Relaxed structures: TiSiO4

One point defect at a time was put into TiSiO4: O vacancy (next to 2 Si and 1 Ti); Si vacancy. The perfect cell has 24 atoms. Its lattice was held, and the atoms relaxed.

A neutral O vacancy (next to 2 Si and 1 Ti) in TiSiO4 (Cmmm), 24-atom cell, relaxed in LDA (Quantum ESPRESSO):
{"group": "Imm2", "cell": {"a": 6.189, "b": 11.056, "c": 6.239}, "sites": [["O", "2a", 0, 0, 0.8464], ["O", "2b", 0, 0.5, 0.1838], ["O", "2b", 0, 0.5, 0.8133], ["O", "4d", 0, 0.2584, 0.8055], ["O", "4d", 0, 0.261, 0.1784], ["O", "8e", 0.208, 0.1214, 0.4911], ["O", "8e", 0.232, 0.3771, 0.5147], ["Si", "4d", 0, 0.1456, 0.9825], ["Si", "4d", 0, 0.3813, 0.9942], ["Ti", "2a", 0, 0, 0.5511], ["Ti", "2b", 0, 0.5, 0.4987], ["Ti", "4d", 0, 0.257, 0.4894]]}

A neutral Si vacancy in TiSiO4 (Cmmm), 24-atom cell, spin-polarized, relaxed in LDA (Quantum ESPRESSO):
{"group": "C2/m", "cell": {"a": 12.695, "b": 6.189, "c": 6.239, "beta": 119.43}, "sites": [["O", "4g", 0, 0.2081, 0], ["O", "4h", 0, 0.2987, 0.5], ["O", "4i", 0.1173, 0.5, 0.3025], ["O", "4i", 0.1216, 0.5, 0.9405], ["O", "4i", 0.1493, 0, 0.8247], ["O", "4i", 0.156, 0, 0.4333], ["O", "8j", 0.2462, 0.2149, 0.2546], ["Si", "2b", 0, 0.5, 0], ["Si", "4i", 0.2408, 0.5, 0.2523], ["Ti", "4i", 0.117, 0.5, 0.6194], ["Ti", "4i", 0.1231, 0, 0.0803]]}
